Computed properties of HgPb3Se4 (P-43m)

HgPb3Se4 was modelled from HgSe (F-43m) by replacing 75% of the Hg by Pb in an ordered pattern.

We optimised the atoms and lattice with plane-wave r2SCAN in our DFT code, keeping the symmetry. For comparison we relaxed it with the hybrid HSE06 (our DFT code), PBEsol (VASP) and r2SCAN+rVV10+SOC (our DFT code).

Computing times, on virtual CPUs of a shared AMD EPYC server
Method | k-points | One run
r2SCAN (our DFT code) | 4×4×4 | 33 s on 1 CPU
r2SCAN (GPAW) | 4×4×4 | not given
PBEsol (VASP) | 4×4×4 | not given
r2SCAN+rVV10+SOC (our DFT code) | 4×4×4 | 65 s on 2 CPUs
HSE06 (our DFT code) | 3×3×3 | 45 s on 2 CPUs
HSE06 (VASP) | 3×3×3 | not given
One run is the wall time to compute the 8-atom cell from scratch, at fixed geometry with those k-points, plus any analysis of its bands, orbitals and charges, which differs between methods. Semilocal runs correct the energies, forces and stresses of HSE06 (our DFT code) and HSE06 (VASP) for a coarse k-mesh, and a single run's time leaves them out.

A machine-learned potential finds that this structure, once disturbed, distorts and gains at least 41 meV per atom. The HSE06 k-mesh is coarse, which can put its gap about 0.1 eV off.

The crystal is cubic (P-43m). Its primitive cell in fractional coordinates:
a, b, c = 6.68, 6.68, 6.68 Å; α, β, γ = 90°, 90°, 90°
Se 0.2657 0.2343 0.2657
Se 0.2657 0.7657 0.7343
Se 0.7343 0.2343 0.7343
Se 0.7343 0.7657 0.2657
Pb 0 0 0
Pb 0 0.5 0.5
Pb 0.5 0.5 0
Hg 0.5 0 0.5

Hg has 4 Se at 2.71 Å; Pb has 4 Se at 2.96 Å.

At 0 K, r2SCAN finds a vibration that is very soft or unstable.

Method | Band gap (eV) | Formation energy (eV/atom) | Volume per atom (Å³)
r2SCAN | 0.00 | −0.359 | 37.27
HSE06 | 0.25 | −0.341 | 37.40
PBEsol | 0.00 | −0.225 | 36.37
r2SCAN+rVV10+SOC | 0.00 | −0.236 | 36.42

It has no band gap in r2SCAN. GAM in the program VASP disagrees on the volume per atom, giving 40.48 Å³.